Relaxed structures: Ni9AlGe2

One point defect at a time was put into Ni9AlGe2: Al vacancy; Al-on-Ge antisite. The perfect cell has 48 atoms. Its lattice was held, and the atoms relaxed.

Ni9AlGe2 (P4/mmm), spin-polarized, relaxed in r2SCAN:
{"group": "P4/mmm", "cell": {"a": 3.529, "c": 10.605}, "sites": [["Al", "1c", 0.5, 0.5, 0], ["Ge", "2h", 0.5, 0.5, 0.3319], ["Ni", "1a", 0, 0, 0], ["Ni", "2e", 0, 0.5, 0.5], ["Ni", "2g", 0, 0, 0.3341], ["Ni", "4i", 0, 0.5, 0.1664]]}

Ni9AlGe2 (P4/mmm), spin-polarized, relaxed in PBEsol:
{"group": "P4/mmm", "cell": {"a": 3.521, "c": 10.578}, "sites": [["Al", "1c", 0.5, 0.5, 0], ["Ge", "2h", 0.5, 0.5, 0.3318], ["Ni", "1a", 0, 0, 0], ["Ni", "2e", 0, 0.5, 0.5], ["Ni", "2g", 0, 0, 0.3343], ["Ni", "4i", 0, 0.5, 0.1671]]}

A neutral Al vacancy in Ni9AlGe2 (P4/mmm), 48-atom cell, spin-polarized, relaxed in r2SCAN:
{"group": "I4/mmm", "cell": {"a": 7.057, "c": 21.21}, "sites": [["Al", "2a", 0, 0, 0], ["Al", "4c", 0, 0.5, 0], ["Ge", "4e", 0, 0, 0.1657], ["Ge", "4e", 0, 0, 0.3353], ["Ge", "8g", 0, 0.5, 0.1649], ["Ni", "8h", 0.2467, 0.2467, 0.5], ["Ni", "16m", 0.2497, 0.2497, 0.3331], ["Ni", "16n", 0, 0.2466, 0.4185], ["Ni", "16n", 0, 0.2503, 0.2502], ["Ni", "16n", 0, 0.2508, 0.0829]]}

A neutral Al vacancy in Ni9AlGe2 (P4/mmm), 48-atom cell, spin-polarized, relaxed in PBEsol:
{"group": "I4/mmm", "cell": {"a": 7.043, "c": 21.156}, "sites": [["Al", "2a", 0, 0, 0], ["Al", "4c", 0, 0.5, 0], ["Ge", "4e", 0, 0, 0.1658], ["Ge", "4e", 0, 0, 0.3352], ["Ge", "8g", 0, 0.5, 0.165], ["Ni", "8h", 0.2465, 0.2465, 0.5], ["Ni", "16m", 0.2497, 0.2497, 0.3332], ["Ni", "16n", 0, 0.247, 0.4181], ["Ni", "16n", 0, 0.2504, 0.2501], ["Ni", "16n", 0, 0.2508, 0.083]]}

A neutral Al-on-Ge antisite in Ni9AlGe2 (P4/mmm), 48-atom cell, spin-polarized, relaxed in r2SCAN:
{"group": "I4mm", "cell": {"a": 7.057, "c": 21.21}, "sites": [["Al", "2a", 0, 0, 0.2509], ["Al", "2a", 0, 0, 0.416], ["Al", "2a", 0, 0, 0.7497], ["Al", "4b", 0, 0.5, 0.25], ["Ge", "2a", 0, 0, 0.0843], ["Ge", "2a", 0, 0, 0.5832], ["Ge", "2a", 0, 0, 0.916], ["Ge", "4b", 0, 0.5, 0.0839], ["Ge", "4b", 0, 0.5, 0.4161], ["Ni", "8c", 0.2498, 0.2498, 0.083], ["Ni", "8c", 0.2498, 0.2498, 0.917], ["Ni", "8c", 0.2499, 0.2499, 0.75], ["Ni", "8d", 0, 0.2496, 0.0001], ["Ni", "8d", 0, 0.2496, 0.8331], ["Ni", "8d", 0, 0.2499, 0.167], ["Ni", "8d", 0, 0.25, 0.4998], ["Ni", "8d", 0, 0.25, 0.6666], ["Ni", "8d", 0, 0.2505, 0.3334]]}

A neutral Al-on-Ge antisite in Ni9AlGe2 (P4/mmm), 48-atom cell, spin-polarized, relaxed in PBEsol:
{"group": "I4mm", "cell": {"a": 7.043, "c": 21.156}, "sites": [["Al", "2a", 0, 0, 0.2509], ["Al", "2a", 0, 0, 0.4161], ["Al", "2a", 0, 0, 0.7497], ["Al", "4b", 0, 0.5, 0.2499], ["Ge", "2a", 0, 0, 0.0842], ["Ge", "2a", 0, 0, 0.5831], ["Ge", "2a", 0, 0, 0.916], ["Ge", "4b", 0, 0.5, 0.084], ["Ge", "4b", 0, 0.5, 0.416], ["Ni", "8c", 0.2496, 0.2496, 0.9171], ["Ni", "8c", 0.2497, 0.2497, 0.0829], ["Ni", "8c", 0.2499, 0.2499, 0.7499], ["Ni", "8d", 0, 0.2495, 0.8333], ["Ni", "8d", 0, 0.2496, 0.0002], ["Ni", "8d", 0, 0.2499, 0.1667], ["Ni", "8d", 0, 0.25, 0.6662], ["Ni", "8d", 0, 0.2504, 0.4999], ["Ni", "8d", 0, 0.2506, 0.3337]]}
